Tb4FeGa6Ge6 (Im-3m)

The starting structure is Materials Project mp-630372.

Method
VASP relaxed the atoms and the lattice in PBE, with PBE PAW potentials (Fe_pv, Ga_d, Ge_d, Tb_3), a 520 eV cutoff, Gaussian smearing of 0.1 eV and 4×4×4 k-points along the computed cell's own vectors. The spins are collinear and spin–orbit coupling is left out, so no moment has an orbital part. An atom's moment is the part within a sphere round it, so the atoms' moments needn't add up to the cell's.

Computing times, on virtual CPUs of a shared Intel Xeon server
Method | k-points | Work | Runs | Total CPU time
PBE (VASP) | 4×4×4 | 1 cell of 17 atoms, relaxed | 3 | 58 min
A total includes any relaxation, mostly from another method's geometry, and further runs for band edges, spin states, other properties or references, whose cells and meshes can differ.

The 4f electrons of Tb are frozen in the core, as in Tb³⁺, so no computed moment includes theirs. By Hund's rules the free ion has 9 μB, from spin and orbit together, and a crystal's field can lower that. The PBE formation energy is against the pure elements, each relaxed by the same method, and has no fitted corrections. In a test on known compounds, such values lay typically 0.05 eV per atom from measured enthalpies, and over 0.18 in one case of ten. It doesn't show whether the crystal is stable against other compounds.

Results
Net spin moment of the 17-atom cell, without the 4f electrons of Tb: PBE gives 0.00 μB
Formation energy: PBE gives −0.483 eV/atom
Volume: PBE gives 18.90 Å³ per atom

In PBE the state given has no atom with a moment of 0.1 μB or more, and no gap or one of under 0.1 eV. Its spins started with sizes of 3 μB on Fe. The crystal was relaxed from a start with parallel spins. No antiparallel start was tried, and one might keep its moments. The relaxation kept the symmetry of the atoms and their starting spins. Any distortions of under 0.02 Å were then averaged out.

Structure
The crystal is cubic (Im-3m). Its 17-atom cell in extended XYZ format, in Å:
17
Lattice="-4.3148 4.3148 4.3148 4.3148 -4.3148 4.3148 4.3148 4.3148 -4.3148" pbc="T T T"
Fe 0 0 0
Ga 0 2.157 4.315
Ga 2.157 0 4.315
Ga 0 4.315 2.157
Ga 4.315 0 2.157
Ga 4.315 2.157 0
Ga 2.157 4.315 0
Ge 0 0 2.483
Ge 2.483 0 0
Ge 6.147 0 0
Ge 0 0 6.147
Ge 0 2.483 0
Ge 0 6.147 0
Tb 2.157 2.157 -2.157
Tb 2.157 2.157 2.157
Tb 2.157 -2.157 2.157
Tb -2.157 2.157 2.157

Spin moments in μB, without the 4f electrons of Tb, in the same order of atoms:
PBE: 0.00 0.00 0.00 0.00 0.00 0.00 0.00 0.00 0.00 0.00 0.00 0.00 0.00 0.00 0.00 0.00 0.00